Computed properties of Ca3RhGa3Ge2 (P-62m)

The starting structure is a calculated one from the Alexandria database (agm002259894).

Method
The geometry is from r2SCAN (our DFT code, 500 eV cutoff) under symmetry constraints. Values from PBEsol (our DFT code) and the machine-learned potential PET-OMAD-S follow a separate relaxation.

Computing times, on virtual CPUs of a shared AMD EPYC server
Method | k-points | One run
r2SCAN (our DFT code) | 6×6×8 | 84 s on 1 CPU
r2SCAN (GPAW) | 6×6×8 | not given
PBEsol (our DFT code) | 6×6×8 | 51 s on 1 CPU
r2SCAN+rVV10 (our DFT code) | 6×6×8 | 51 s on 1 CPU
HSE06 (our DFT code) | 6×6×8 | 82 s on 8 CPUs
PET-OMAD-S | n/a | under 1 s on 1 CPU
One run is the wall time to compute the 9-atom cell from scratch, at fixed geometry with those k-points, plus any analysis of its bands, orbitals and charges, which differs between methods.

The density of states is a broadened average over interpolated bands, and can be 20% or more from the value at the Fermi level itself.

Structure
The crystal is hexagonal (P-62m). Its primitive cell in extended XYZ format, in Å:
9
Lattice="6.9003 0 0 -3.4501 5.9758 0 0 0 4.3656" pbc="T T T"
Ca -2.004 3.472 0
Ca 4.009 0 0
Ca 1.446 2.504 0
Ga -0.791 1.371 2.183
Ga 1.583 0 2.183
Ga 2.659 4.605 2.183
Ge 3.45 1.992 2.183
Ge 0 3.984 2.183
Rh 0 0 0

Stability
At 0 K, PBEsol finds no imaginary vibration at the zone centre.

Properties
Formation energy (eV/atom): r2SCAN gives −0.659, PBEsol gives −0.631, PET-OMAD-S gives −0.639
Volume per atom (Å³): r2SCAN gives 20.00, PBEsol gives 19.54, PET-OMAD-S gives 19.52
Bulk modulus (GPa): PBEsol gives 71, PET-OMAD-S gives 68
Density of states at E_F (states/eV per atom): r2SCAN gives 0.56, PBEsol gives 0.58
Highest phonon at Γ (cm⁻¹): PBEsol gives 243, PET-OMAD-S gives 248

It has no band gap in r2SCAN. It has none in HSE06 either.